Computed properties of Hf3Pd2Zn (P4mm)

Hf3Pd2Zn was modelled from Zr3Pd2Zn (P4mm) by replacing Zr by Hf.

Method
Our DFT code relaxed the cell in r2SCAN, with our DFT code's soft PAW datasets, plane waves to 500 eV, Gaussian smearing of 0.1 eV. A copy was also relaxed with PBEsol (our DFT code).

Computing times, on virtual CPUs of a shared Intel Xeon server
Method | k-points | One run
r2SCAN (our DFT code) | 11×11×4 | 2.4 min on 1 CPU
PBEsol (our DFT code) | 11×11×4 | 1.7 min on 1 CPU
r2SCAN+D3(BJ) (our DFT code) | 11×11×4 | 1.7 min on 1 CPU
MGGAC (VASP) | 11×11×4 | not given
HSE06 (our DFT code) | 9×9×3 | 2.3 min on 4 CPUs
One run is the wall time to compute the 6-atom cell from scratch, at fixed geometry with those k-points, plus any analysis of its bands, orbitals and charges, which differs between methods.

The plasma energy is the unscreened one, from the bands' slopes on the Fermi surface, which was sampled on a fine grid of its own, and not on the k-mesh. It is not the plasmon's energy, which is shifted by transitions between bands. Among metals that have been measured, Drude fits to optical data mostly come within 10% of such values for simple and noble metals. They are up to about 40% lower for transition metals and their compounds, and lower still for strongly correlated ones. The mean over directions is a root mean square, and can be far from the value in any one direction: here the values in the basal plane and along c differ by a factor of up to 1.6. Spin-orbit coupling can matter with Hf: in tests on metals with 5d elements, it lowered the plasma energy by 5% typically and 17% at most. The product ρλ of resistivity and mean free path follows from the Fermi surface alone, which was sampled on a fine grid of its own, and not on the k-mesh. It assumes one mean free path λ for all electrons, and gives neither ρ nor λ by itself. The smaller it is, the less resistivity a thin film's or wire's surfaces add. As a guide to real films it is rough: among metals that have been measured, fits to resistivity against thickness match it for some, and are larger for most, at times tenfold. The mean over directions is a harmonic one, and can be far from the value in any one direction: here the values in the basal plane and along c differ by a factor of up to 2.0. Spin-orbit coupling can matter with Hf: in tests on W and Pt, it raised ρλ by 10 to 25%.

Structure
Tetragonal, P4mm (No. 99), with a = 3.271 Å, c = 10.059 Å
Zn 1b (1/2, 1/2, 0.8379)
Hf 1a (0, 0, 0.0010), 1a (0, 0, 0.3428), 1b (1/2, 1/2, 0.5420)
Pd 1a (0, 0, 0.7052), 1b (1/2, 1/2, 0.1703)

Properties
Method | Formation energy (eV/atom) | Volume per atom (Å³) | Drude plasma energy (mean over directions), in eV | Resistivity times mean free path, ρλ (mean over directions), in 10⁻¹⁶ Ω m²
r2SCAN | −0.503 | 17.94 | 3.18 | 15.9
PBEsol | −0.503 | 17.54 | 3.09 | 16.5

It has no band gap in r2SCAN, and the states at the Fermi level are mainly Hf d. It has none in HSE06 either.

Stability
At 0 K, PBEsol finds an imaginary vibration in a supercell of 192 atoms, which may only come from too few k-points.